Orthorhombic WRu2Al6 from first principles

WRu2Al6 was modelled from MoRu2Al6 (Fmmm; itself made from RuAl2 by substitution) by replacing Mo by W.

Method
PBEsol: plane-wave DFT (GPAW), gave the structure
PET-OMat-S: machine-learned potential, relaxed for itself

Computing times, on virtual CPUs of a shared AMD EPYC server
Method | k-points | One run
PBEsol (GPAW) | 9×9×9 | 5.6 min on 8 CPUs
r2SCAN (VASP) | 9×9×9 | not given
MS0 (VASP) | 9×9×9 | not given
PET-OMat-S | n/a | under 1 s on 1 CPU
PBEsol+DMFT (w2dynamics) | 8×8×8 | not given
One run is the wall time to compute the 9-atom cell from scratch, at fixed geometry with those k-points, plus any analysis of its bands, orbitals and charges, which differs between methods. DMFT's k-points and times are for primitive cells, which can have fewer atoms, and one run covers its bands and all the iterations of its loop.

The density of states is a broadened average over interpolated bands, and can be 20% or more from the value at the Fermi level itself.

Structure
The crystal is orthorhombic, Fmmm (No. 69), with a = 4.497 Å, b = 8.461 Å, c = 13.499 Å. Its sites are Al 16m (0, 0.157, 0.3302), 8h (0, 0.162, 0); W 4b (0, 0, 1/2); Ru 8i (0, 0, 0.1676).

Properties
Method | Volume per atom (Å³) | Bulk modulus (GPa) | Density of states at E_F (states/eV per atom)
PBEsol | 14.27 | n/a | 0.73
PET-OMat-S | 14.57 | 153 | n/a

It has no band gap in PBEsol, and the states at the Fermi level are mainly W d and Ru d. Dynamical mean-field theory (PBEsol+DMFT in w2dynamics; U = 4.7 eV and J = 0.62 eV on Ru d) describes the paramagnet at 600 K. Such results depend on U and J. The paramagnet is a Fermi liquid. It has a mass enhancement of 1.0 and no large unscreened d moment.

Stability
At 0 K, PET-OMat-S finds no imaginary vibration in a supercell of 72 atoms.